Ti2Ni3Si (P63/mmc)

The starting structure is Materials Project mp-1208276.

Method
VASP relaxed the atoms and the lattice in PBE, with PBE PAW potentials (Si, Ti_pv, Ni_pv), a 520 eV cutoff, Gaussian smearing of 0.1 eV and 6×6×4 k-points along the computed cell's own vectors. The spins are collinear and spin–orbit coupling is left out, so no moment has an orbital part. An atom's moment is the part within a sphere round it, so the atoms' moments needn't add up to the cell's.

Computing times, on virtual CPUs of a shared Intel Xeon server
Method | k-points | Work | Runs | Total CPU time
PBE (VASP) | 6×6×4 | 1 cell of 12 atoms, relaxed | 5 | 3 h
A total includes any relaxation, mostly from another method's geometry, and further runs for band edges, spin states, other properties or references, whose cells and meshes can differ.

The PBE formation energy is against the pure elements, each relaxed by the same method, and has no fitted corrections. In a test on known compounds, such values lay typically 0.05 eV per atom from measured enthalpies, and over 0.18 in one case of ten. It doesn't show whether the crystal is stable against other compounds.

Structure
The crystal is hexagonal (P63/mmc). Its 12-atom cell in extended XYZ format, in Å:
12
Lattice="4.8156 0 0 -2.4078 4.1704 0 0 0 7.5296" pbc="T T T"
Si 0 0 3.765
Si 0 0 0
Ti 2.408 1.39 0.399
Ti 0 2.78 7.13
Ti 0 2.78 4.164
Ti 2.408 1.39 3.366
Ni 1.224 0.707 5.647
Ni 1.184 3.464 1.882
Ni 3.592 0.707 5.647
Ni -1.184 3.464 1.882
Ni 2.408 2.757 5.647
Ni 0 1.413 1.882

Spin moments in μB, in the same order of atoms:
PBE: 0.00 0.00 0.00 0.00 0.00 0.00 0.00 0.00 0.00 0.00 0.00 0.00

Results
Property | Method and value
Net spin moment of the 12-atom cell | PBE gives 0.00 μB
Formation energy | PBE gives −0.618 eV/atom
Volume | PBE gives 12.60 Å³ per atom

In PBE the state given has no atom with a moment of 0.1 μB or more, and no gap or one of under 0.1 eV. Its spins started with sizes of 1.5 μB on Ni. The crystal was first relaxed from a start with parallel spins, and two other patterns of signs were then tried at that geometry. Both ended with much the same moments as the first. An order that wasn't tried may lie lower. The relaxation kept the symmetry of the atoms and their starting spins. Any distortions of under 0.02 Å were then averaged out.